Pb4SeTe2S (Cmmm)

Pb4SeTe2S was modelled from Pb4SeTe3 (Cmmm) by replacing 33.3% of the Te by S in an ordered pattern.

Structure relaxed by r2SCAN in the program VASP. Also run on that structure: the hybrid HSE06 (PySCF). Relaxed separately: PBEsol (Quantum ESPRESSO).

Computing times, on virtual CPUs of a shared Intel Xeon server
Method | k-points | One run
r2SCAN (VASP) | 4×4×6 | not given
r2SCAN (GPAW) | 4×4×6 | 13 min on 8 CPUs
PBEsol (Quantum ESPRESSO) | 4×4×6 | not given
MS2 (VASP) | 4×4×6 | not given
TASK (VASP) | 4×4×6 | not given
B1WC (VASP) | 2×2×3 | not given
HSE06 (PySCF) | 2×2×3 | not given
One run is the wall time to compute the 8-atom cell from scratch, at fixed geometry with those k-points, plus any analysis of its bands, orbitals and charges, which differs between methods.

A machine-learned potential finds that this structure, once disturbed, distorts and gains at least 17 meV per atom. Spin-orbit coupling is left out of the properties listed below, though the crystal holds Pb and Te. The formation energy's elemental references include the S8 molecule.

The crystal is orthorhombic (Cmmm). Its primitive cell in JSON:
{"lattice_angstrom": [[4.4747, -6.3314, 0.0], [4.4747, 6.3314, 0.0], [0.0, 0.0, 4.4769]], "species": ["Se", "S", "Te", "Te", "Pb", "Pb", "Pb", "Pb"], "fractional": [[0.0, 0.0, 0.5], [0.5, 0.5, 0.5], [0.0, 0.5, 0.0], [0.5, 0.0, 0.0], [0.2534, 0.2534, 0.0], [0.7466, 0.7466, 0.0], [0.743, 0.257, 0.5], [0.257, 0.743, 0.5]]}

Property | Method and value
Band gap (eV) | r2SCAN gives 0.38, HSE06 gives 0.52, PBEsol gives 0.00
Formation energy (eV/atom) | r2SCAN gives −0.535, PBEsol gives −0.405
Volume per atom (Å³) | r2SCAN gives 31.71, PBEsol gives 30.32
Bulk modulus (GPa) | r2SCAN gives 47, PBEsol gives 50

In r2SCAN the gap is direct; the valence edge is mainly Te p and Pb s; the conduction edge is mainly Pb p. The tight-binding model GFN1-xTB disagrees on the bulk modulus, giving 98 GPa. TASK in the program VASP disagrees on the band gap, giving 1.08 eV.

At 0 K, the machine-learned potential SevenNet-0 finds it unstable, with imaginary vibration at the zone centre (down to 41i cm⁻¹).